Relaxed structures: Mg3ZnO4

A uniaxial stress strained Mg3ZnO4 along [100]. Positive strain is tensile. Indices refer to the conventional cell of the ordered crystal (P4/mmm). On the cubic axes of the simpler crystal in which Mg and Zn aren't told apart, [100] is of the type <110>. The atoms and the rest of the lattice relaxed, so that the only stress is the imposed one.

Mg3ZnO4 (P4/mmm), relaxed in TM (VASP):
{"group": "P4/mmm", "cell": {"a": 2.992, "c": 8.457}, "sites": [["Mg", "1a", 0, 0, 0], ["Mg", "2h", 0.5, 0.5, 0.2504], ["O", "1c", 0.5, 0.5, 0], ["O", "1d", 0.5, 0.5, 0.5], ["O", "2g", 0, 0, 0.2468], ["Zn", "1b", 0, 0, 0.5]]}

Mg3ZnO4 (P4/mmm), -1.5% uniaxial strain along [100], relaxed in r2SCAN (VASP):
{"group": "Pmmm", "cell": {"a": 2.939, "b": 2.988, "c": 8.473}, "sites": [["Mg", "1a", 0, 0, 0], ["Mg", "2t", 0.5, 0.5, 0.2498], ["O", "1f", 0.5, 0.5, 0], ["O", "1h", 0.5, 0.5, 0.5], ["O", "2q", 0, 0, 0.2468], ["Zn", "1c", 0, 0, 0.5]]}

Mg3ZnO4 (P4/mmm), -1.5% uniaxial strain along [100], relaxed in PBEsol (Quantum ESPRESSO):
{"group": "Pmmm", "cell": {"a": 2.947, "b": 2.997, "c": 8.493}, "sites": [["Mg", "1a", 0, 0, 0], ["Mg", "2t", 0.5, 0.5, 0.2507], ["O", "1f", 0.5, 0.5, 0], ["O", "1h", 0.5, 0.5, 0.5], ["O", "2q", 0, 0, 0.2475], ["Zn", "1c", 0, 0, 0.5]]}

Mg3ZnO4 (P4/mmm), -1.5% uniaxial strain along [100], relaxed in LDA (VASP):
{"group": "Pmmm", "cell": {"a": 2.912, "b": 2.962, "c": 8.389}, "sites": [["Mg", "1a", 0, 0, 0], ["Mg", "2t", 0.5, 0.5, 0.2505], ["O", "1f", 0.5, 0.5, 0], ["O", "1h", 0.5, 0.5, 0.5], ["O", "2q", 0, 0, 0.2473], ["Zn", "1c", 0, 0, 0.5]]}

Mg3ZnO4 (P4/mmm), -1.5% uniaxial strain along [100], relaxed in TM (VASP):
{"group": "Pmmm", "cell": {"a": 2.947, "b": 2.999, "c": 8.495}, "sites": [["Mg", "1a", 0, 0, 0], ["Mg", "2t", 0.5, 0.5, 0.2502], ["O", "1f", 0.5, 0.5, 0], ["O", "1h", 0.5, 0.5, 0.5], ["O", "2q", 0, 0, 0.2466], ["Zn", "1c", 0, 0, 0.5]]}

Mg3ZnO4 (P4/mmm), -3% uniaxial strain along [100], relaxed in r2SCAN (VASP):
{"group": "Pmmm", "cell": {"a": 2.894, "b": 2.993, "c": 8.515}, "sites": [["Mg", "1a", 0, 0, 0], ["Mg", "2t", 0.5, 0.5, 0.2496], ["O", "1f", 0.5, 0.5, 0], ["O", "1h", 0.5, 0.5, 0.5], ["O", "2q", 0, 0, 0.2465], ["Zn", "1c", 0, 0, 0.5]]}

Mg3ZnO4 (P4/mmm), -3% uniaxial strain along [100], relaxed in PBEsol (Quantum ESPRESSO):
{"group": "Pmmm", "cell": {"a": 2.902, "b": 3.002, "c": 8.535}, "sites": [["Mg", "1a", 0, 0, 0], ["Mg", "2t", 0.5, 0.5, 0.2504], ["O", "1f", 0.5, 0.5, 0], ["O", "1h", 0.5, 0.5, 0.5], ["O", "2q", 0, 0, 0.2473], ["Zn", "1c", 0, 0, 0.5]]}

Mg3ZnO4 (P4/mmm), -3% uniaxial strain along [100], relaxed in LDA (VASP):
{"group": "Pmmm", "cell": {"a": 2.868, "b": 2.97, "c": 8.426}, "sites": [["Mg", "1a", 0, 0, 0], ["Mg", "2t", 0.5, 0.5, 0.2502], ["O", "1f", 0.5, 0.5, 0], ["O", "1h", 0.5, 0.5, 0.5], ["O", "2q", 0, 0, 0.2471], ["Zn", "1c", 0, 0, 0.5]]}

Mg3ZnO4 (P4/mmm), -3% uniaxial strain along [100], relaxed in TM (VASP):
{"group": "Pmmm", "cell": {"a": 2.903, "b": 3.006, "c": 8.531}, "sites": [["Mg", "1a", 0, 0, 0], ["Mg", "2t", 0.5, 0.5, 0.25], ["O", "1f", 0.5, 0.5, 0], ["O", "1h", 0.5, 0.5, 0.5], ["O", "2q", 0, 0, 0.2464], ["Zn", "1c", 0, 0, 0.5]]}

Mg3ZnO4 (P4/mmm), -4.5% uniaxial strain along [100], relaxed in r2SCAN (VASP):
{"group": "Pmmm", "cell": {"a": 2.849, "b": 3.0, "c": 8.556}, "sites": [["Mg", "1a", 0, 0, 0], ["Mg", "2t", 0.5, 0.5, 0.2493], ["O", "1f", 0.5, 0.5, 0], ["O", "1h", 0.5, 0.5, 0.5], ["O", "2q", 0, 0, 0.2463], ["Zn", "1c", 0, 0, 0.5]]}

Mg3ZnO4 (P4/mmm), -4.5% uniaxial strain along [100], relaxed in PBEsol (Quantum ESPRESSO):
{"group": "Pmmm", "cell": {"a": 2.857, "b": 3.009, "c": 8.575}, "sites": [["Mg", "1a", 0, 0, 0], ["Mg", "2t", 0.5, 0.5, 0.2501], ["O", "1f", 0.5, 0.5, 0], ["O", "1h", 0.5, 0.5, 0.5], ["O", "2q", 0, 0, 0.2471], ["Zn", "1c", 0, 0, 0.5]]}

Mg3ZnO4 (P4/mmm), -4.5% uniaxial strain along [100], relaxed in LDA (VASP):
{"group": "Pmmm", "cell": {"a": 2.823, "b": 2.978, "c": 8.461}, "sites": [["Mg", "1a", 0, 0, 0], ["Mg", "2t", 0.5, 0.5, 0.25], ["O", "1f", 0.5, 0.5, 0], ["O", "1h", 0.5, 0.5, 0.5], ["O", "2q", 0, 0, 0.2469], ["Zn", "1c", 0, 0, 0.5]]}

Mg3ZnO4 (P4/mmm), -4.5% uniaxial strain along [100], relaxed in TM (VASP):
{"group": "Pmmm", "cell": {"a": 2.858, "b": 3.015, "c": 8.565}, "sites": [["Mg", "1a", 0, 0, 0], ["Mg", "2t", 0.5, 0.5, 0.2498], ["O", "1f", 0.5, 0.5, 0], ["O", "1h", 0.5, 0.5, 0.5], ["O", "2q", 0, 0, 0.2462], ["Zn", "1c", 0, 0, 0.5]]}

Mg3ZnO4 (P4/mmm), -4.5% uniaxial strain along [100], other dimensions held, relaxed in r2SCAN (VASP):
{"group": "Pmmm", "cell": {"a": 2.849, "b": 2.984, "c": 8.43}, "sites": [["Mg", "1a", 0, 0, 0], ["Mg", "2t", 0.5, 0.5, 0.2495], ["O", "1f", 0.5, 0.5, 0], ["O", "1h", 0.5, 0.5, 0.5], ["O", "2q", 0, 0, 0.2464], ["Zn", "1c", 0, 0, 0.5]]}

Mg3ZnO4 (P4/mmm), -4.5% uniaxial strain along [100], other dimensions held, relaxed in PBEsol (Quantum ESPRESSO):
{"group": "Pmmm", "cell": {"a": 2.857, "b": 2.992, "c": 8.451}, "sites": [["Mg", "1a", 0, 0, 0], ["Mg", "2t", 0.5, 0.5, 0.2502], ["O", "1f", 0.5, 0.5, 0], ["O", "1h", 0.5, 0.5, 0.5], ["O", "2q", 0, 0, 0.2471], ["Zn", "1c", 0, 0, 0.5]]}

Mg3ZnO4 (P4/mmm), -4.5% uniaxial strain along [100], other dimensions held, relaxed in LDA (VASP):
{"group": "Pmmm", "cell": {"a": 2.823, "b": 2.956, "c": 8.35}, "sites": [["Mg", "1a", 0, 0, 0], ["Mg", "2t", 0.5, 0.5, 0.25], ["O", "1f", 0.5, 0.5, 0], ["O", "1h", 0.5, 0.5, 0.5], ["O", "2q", 0, 0, 0.2468], ["Zn", "1c", 0, 0, 0.5]]}

Mg3ZnO4 (P4/mmm), -4.5% uniaxial strain along [100], other dimensions held, relaxed in TM (VASP):
{"group": "Pmmm", "cell": {"a": 2.858, "b": 2.992, "c": 8.457}, "sites": [["Mg", "1a", 0, 0, 0], ["Mg", "2t", 0.5, 0.5, 0.2498], ["O", "1f", 0.5, 0.5, 0], ["O", "1h", 0.5, 0.5, 0.5], ["O", "2q", 0, 0, 0.2462], ["Zn", "1c", 0, 0, 0.5]]}
